Relaxed structures: TaNbV2O10

In TaNbV2O10, every V atom was replaced by As or Sb. Each began in the structure of TaNbV2O10, and the atoms and the lattice relaxed within its symmetry.

TaNbV2O10 (Pm), unstable to distortion according to a learned potential, relaxed in PBEsol (VASP):
{"group": "Pm", "cell": {"a": 6.846, "b": 3.637, "c": 7.536, "beta": 111.86}, "sites": [["Nb", "1a", 0.7732, 0, 0.0389], ["O", "1a", 0.1023, 0, 0.6487], ["O", "1a", 0.1412, 0, 0.1901], ["O", "1a", 0.4865, 0, 0.9159], ["O", "1a", 0.5031, 0, 0.5091], ["O", "1a", 0.7786, 0, 0.3152], ["O", "1a", 0.8866, 0, 0.8408], ["O", "1b", 0.2082, 0.5, 0.4611], ["O", "1b", 0.2605, 0.5, 0.0031], ["O", "1b", 0.7895, 0.5, 0.5676], ["O", "1b", 0.8282, 0.5, 0.0964], ["Ta", "1a", 0.2013, 0, 0.93], ["V", "1a", 0.2423, 0, 0.4411], ["V", "1a", 0.7984, 0, 0.542]]}

TaNbSb2O10 (Pm), unstable to distortion according to a learned potential, relaxed in PBEsol (VASP):
{"group": "Pm", "cell": {"a": 6.751, "b": 3.824, "c": 7.752, "beta": 106.39}, "sites": [["Nb", "1a", 0.7856, 0, 0.0725], ["O", "1a", 0.1153, 0, 0.6543], ["O", "1a", 0.1309, 0, 0.1548], ["O", "1a", 0.4977, 0, 0.5482], ["O", "1a", 0.5015, 0, 0.0293], ["O", "1a", 0.8761, 0, 0.3391], ["O", "1a", 0.8771, 0, 0.8455], ["O", "1b", 0.2011, 0.5, 0.4007], ["O", "1b", 0.2212, 0.5, 0.9116], ["O", "1b", 0.7954, 0.5, 0.5495], ["O", "1b", 0.7969, 0.5, 0.0587], ["Sb", "1a", 0.2039, 0, 0.4284], ["Sb", "1a", 0.792, 0, 0.5756], ["Ta", "1a", 0.2054, 0, 0.9318]]}

TaNbAs2O10 (Pm), held on the lattice of TaNbV2O10, relaxed in PBEsol (VASP):
{"group": "Pm", "cell": {"a": 6.845, "b": 3.637, "c": 7.537, "beta": 111.85}, "sites": [["As", "1a", 0.2497, 0, 0.4502], ["As", "1a", 0.7957, 0, 0.5577], ["Nb", "1a", 0.7666, 0, 0.0636], ["O", "1a", 0.1083, 0, 0.6384], ["O", "1a", 0.1245, 0, 0.1956], ["O", "1a", 0.4796, 0, 0.9146], ["O", "1a", 0.5212, 0, 0.535], ["O", "1a", 0.7601, 0, 0.307], ["O", "1a", 0.8959, 0, 0.8232], ["O", "1b", 0.2123, 0.5, 0.4804], ["O", "1b", 0.2605, 0.5, 0.0134], ["O", "1b", 0.8062, 0.5, 0.5505], ["O", "1b", 0.8143, 0.5, 0.0333], ["Ta", "1a", 0.2055, 0, 0.9371]]}
